Crystal record: TiNb2NiSi4 (Pm)

TiNb2NiSi4 was built from TiW2NiSi4 (Pm; itself made from TiSi by substitution) by replacing W by Nb.

Method
Structure relaxed by PBEsol in a DFT program. Relaxed separately: the hybrid HSE06, the machine-learned potential SevenNet-l3i5 and r2SCAN.

Computing times, on virtual CPUs of a shared AMD EPYC server
Method | k-points | One run
PBEsol | 8×10×7 | 84 s on 1 CPU
r2SCAN | 8×10×7 | 78 s on 1 CPU
HSE06 | 7×8×6 | 85 s on 4 CPUs
SevenNet-l3i5 | n/a | under 1 s on 1 CPU
One run is the wall time to compute the 8-atom cell from scratch, at fixed geometry with those k-points, plus any analysis of its bands, orbitals and charges, which differs between methods.

The cell's proportions changed by 25% as it relaxed. The properties listed below are for a state with no moment on Ni. HSE06 tends to make a metal's bands too wide and its moments too large, so a GGA is often nearer to measurement. The density of states is a broadened average over interpolated bands, and can be 20% or more from the value at the Fermi level itself.

Structure
Monoclinic, Pm (No. 6), with a = 4.917 Å, b = 3.706 Å, c = 6.406 Å, β = 99.9°
Si 1b (0.913, 1/2, 0.466), 1a (0.218, 0, 0.545), 1a (0.290, 0, 0.999), 1b (0.576, 1/2, 0.925)
Ti 1b (0.388, 1/2, 0.298)
Ni 1b (0.048, 1/2, 0.913)
Nb 1a (0.723, 0, 0.677), 1a (0.845, 0, 0.177)

Properties
Property | PBEsol | HSE06 | SevenNet-l3i5 | r2SCAN
Formation energy (eV/atom) | −0.546 | −0.527 | −0.510 | −0.481
Volume per atom (Å³) | 14.37 | 14.51 | 14.80 | 14.65
Density of states at E_F (states/eV per atom) | 0.41 | 0.24 | n/a | 0.36

It has no band gap in PBEsol, and the states at the Fermi level are mainly Nb d and Ti d. It has none in HSE06 either.